Relaxed structures: NbPt

In NbPt, one Nb atom in 16 was replaced by Mn or Zr. All runs used one cell of 32 atoms, in which the atoms and the lattice relaxed.

NbPt (P4/mmm), relaxed in HSE06:
{"group": "P4/mmm", "cell": {"a": 2.784, "c": 4.114}, "sites": [["Nb", "1a", 0, 0, 0], ["Pt", "1d", 0.5, 0.5, 0.5]]}

Mn substituting for Nb in NbPt (P4/mmm), 1 in 16, spin-polarized, relaxed in r2SCAN:
{"group": "I4/mmm", "cell": {"a": 11.211, "c": 8.189}, "sites": [["Mn", "2a", 0, 0, 0], ["Nb", "2b", 0, 0, 0.5], ["Nb", "4c", 0, 0.5, 0], ["Nb", "8h", 0.2483, 0.2483, 0.5], ["Nb", "8i", 0, 0.2509, 0], ["Nb", "8j", 0, 0.2502, 0.5], ["Pt", "16k", 0.1252, 0.3748, 0.25], ["Pt", "16m", 0.1245, 0.1245, 0.2486]]}

Mn substituting for Nb in NbPt (P4/mmm), 1 in 16, spin-polarized, relaxed in PBEsol:
{"group": "I4/mmm", "cell": {"a": 11.117, "c": 8.137}, "sites": [["Mn", "2a", 0, 0, 0], ["Nb", "2b", 0, 0, 0.5], ["Nb", "4c", 0, 0.5, 0], ["Nb", "8h", 0.2484, 0.2484, 0.5], ["Nb", "8i", 0, 0.2466, 0], ["Nb", "8j", 0, 0.2501, 0.5], ["Pt", "16k", 0.1252, 0.3748, 0.25], ["Pt", "16m", 0.1239, 0.1239, 0.2481]]}

Zr substituting for Nb in NbPt (P4/mmm), 1 in 16, relaxed in r2SCAN:
{"group": "I4/mmm", "cell": {"a": 11.241, "c": 8.232}, "sites": [["Nb", "2b", 0, 0, 0.5], ["Nb", "4c", 0, 0.5, 0], ["Nb", "8h", 0.2494, 0.2494, 0], ["Nb", "8i", 0, 0.2549, 0], ["Nb", "8j", 0, 0.2499, 0.5], ["Pt", "16k", 0.1249, 0.3751, 0.25], ["Pt", "16m", 0.126, 0.126, 0.2516], ["Zr", "2a", 0, 0, 0]]}

Zr substituting for Nb in NbPt (P4/mmm), 1 in 16, relaxed in PBEsol:
{"group": "I4/mmm", "cell": {"a": 11.167, "c": 8.177}, "sites": [["Nb", "2b", 0, 0, 0.5], ["Nb", "4c", 0, 0.5, 0], ["Nb", "8h", 0.2493, 0.2493, 0], ["Nb", "8i", 0, 0.2546, 0], ["Nb", "8j", 0, 0.2499, 0.5], ["Pt", "16k", 0.1249, 0.3751, 0.25], ["Pt", "16m", 0.126, 0.126, 0.2517], ["Zr", "2a", 0, 0, 0]]}

Zr substituting for Nb in NbPt (P4/mmm), 1 in 16, relaxed in HSE06:
{"group": "I4/mmm", "cell": {"a": 11.163, "c": 8.238}, "sites": [["Nb", "2b", 0, 0, 0.5], ["Nb", "4c", 0, 0.5, 0], ["Nb", "8h", 0.2494, 0.2494, 0], ["Nb", "8i", 0, 0.255, 0], ["Nb", "8j", 0, 0.2498, 0.5], ["Pt", "16k", 0.1249, 0.3751, 0.25], ["Pt", "16m", 0.126, 0.126, 0.2515], ["Zr", "2a", 0, 0, 0]]}
